Relaxed structures: Sc2PbZrO6

A uniaxial stress strained Sc2PbZrO6 along [100]. Positive strain is tensile. Indices refer to the conventional cell of the ordered crystal (Pmn21). The atoms and the rest of the lattice relaxed, so that the only stress is the imposed one.

Sc2PbZrO6 (Pmn21), +1.5% uniaxial strain along [100], relaxed in PBE (VASP):
{"group": "Pmn2_1", "cell": {"a": 8.104, "b": 5.81, "c": 5.489}, "sites": [["O", "2a", 0, 0.2336, 0.1765], ["O", "2a", 0, 0.6782, 0.4127], ["O", "4b", 0.1778, 0.0756, 0.6657], ["O", "4b", 0.18, 0.5109, 0.7671], ["Pb", "2a", 0, 0.7751, 0.9947], ["Sc", "4b", 0.2493, 0.7594, 0.5045], ["Zr", "2a", 0, 0.3192, 0.5414]]}

Sc2PbZrO6 (Pmn21), +3% uniaxial strain along [100], relaxed in PBE (VASP):
{"group": "Pmn2_1", "cell": {"a": 8.224, "b": 5.792, "c": 5.464}, "sites": [["O", "2a", 0, 0.233, 0.1765], ["O", "2a", 0, 0.6776, 0.4127], ["O", "4b", 0.1768, 0.0745, 0.6663], ["O", "4b", 0.179, 0.511, 0.7673], ["Pb", "2a", 0, 0.7765, 0.9928], ["Sc", "4b", 0.2483, 0.7586, 0.5042], ["Zr", "2a", 0, 0.318, 0.5421]]}

Sc2PbZrO6 (Pmn21), +4.5% uniaxial strain along [100], relaxed in PBE (VASP):
{"group": "Pmn2_1", "cell": {"a": 8.344, "b": 5.774, "c": 5.441}, "sites": [["O", "2a", 0, 0.2321, 0.177], ["O", "2a", 0, 0.677, 0.4129], ["O", "4b", 0.1757, 0.0733, 0.667], ["O", "4b", 0.1782, 0.5111, 0.7674], ["Pb", "2a", 0, 0.7778, 0.9909], ["Sc", "4b", 0.2472, 0.7577, 0.5038], ["Zr", "2a", 0, 0.3163, 0.5428]]}

Sc2PbZrO6 (Pmn21), +4.5% uniaxial strain along [100], other dimensions held, relaxed in PBE (VASP):
{"group": "Pmn2_1", "cell": {"a": 8.344, "b": 5.829, "c": 5.515}, "sites": [["O", "2a", 0, 0.2321, 0.1812], ["O", "2a", 0, 0.6754, 0.4119], ["O", "4b", 0.1756, 0.0715, 0.6691], ["O", "4b", 0.1775, 0.5085, 0.7642], ["Pb", "2a", 0, 0.7744, 0.9913], ["Sc", "4b", 0.2462, 0.7569, 0.5028], ["Zr", "2a", 0, 0.3138, 0.5434]]}
